Relaxed structures: ScNi4Zn

Superlattices of ScNi4Zn and ScNi4Au were built with (001) interfaces. Each has n planes of Zn and then n of Au, and n was varied. Each stands free: its atoms and lattice relaxed, so the two kinds of layer share one in-plane lattice. The two pure crystals are given unstrained, in the same structure.

Sc2Ni8ZnAu (P-4m2), 1 + 1 superlattice, relaxed in PBEsol (VASP):
{"group": "P-4m2", "cell": {"a": 4.732, "c": 6.694}, "sites": [["Au", "1a", 0, 0, 0], ["Ni", "4j", 0, 0.2534, 0.6223], ["Ni", "4k", 0.2515, 0.5, 0.8709], ["Sc", "2g", 0, 0.5, 0.2473], ["Zn", "1c", 0.5, 0.5, 0.5]]}

Sc2Ni8ZnAu (P-4m2), 2 + 2 superlattice, relaxed in r2SCAN (VASP):
{"group": "P-4m2", "cell": {"a": 4.754, "c": 13.459}, "sites": [["Au", "2g", 0, 0.5, 0.1255], ["Ni", "4j", 0, 0.2479, 0.4387], ["Ni", "4j", 0, 0.2499, 0.937], ["Ni", "4k", 0.249, 0.5, 0.8088], ["Ni", "4k", 0.2531, 0.5, 0.3154], ["Sc", "1b", 0.5, 0.5, 0], ["Sc", "1c", 0.5, 0.5, 0.5], ["Sc", "2e", 0, 0, 0.2496], ["Zn", "2g", 0, 0.5, 0.6257]]}

Sc2Ni8ZnAu (P-4m2), 2 + 2 superlattice, relaxed in PBEsol (VASP):
{"group": "P-4m2", "cell": {"a": 4.732, "c": 13.39}, "sites": [["Au", "2g", 0, 0.5, 0.1255], ["Ni", "4j", 0, 0.2482, 0.4385], ["Ni", "4j", 0, 0.2499, 0.937], ["Ni", "4k", 0.2491, 0.5, 0.8092], ["Ni", "4k", 0.2527, 0.5, 0.315], ["Sc", "1b", 0.5, 0.5, 0], ["Sc", "1c", 0.5, 0.5, 0.5], ["Sc", "2e", 0, 0, 0.2495], ["Zn", "2g", 0, 0.5, 0.6255]]}
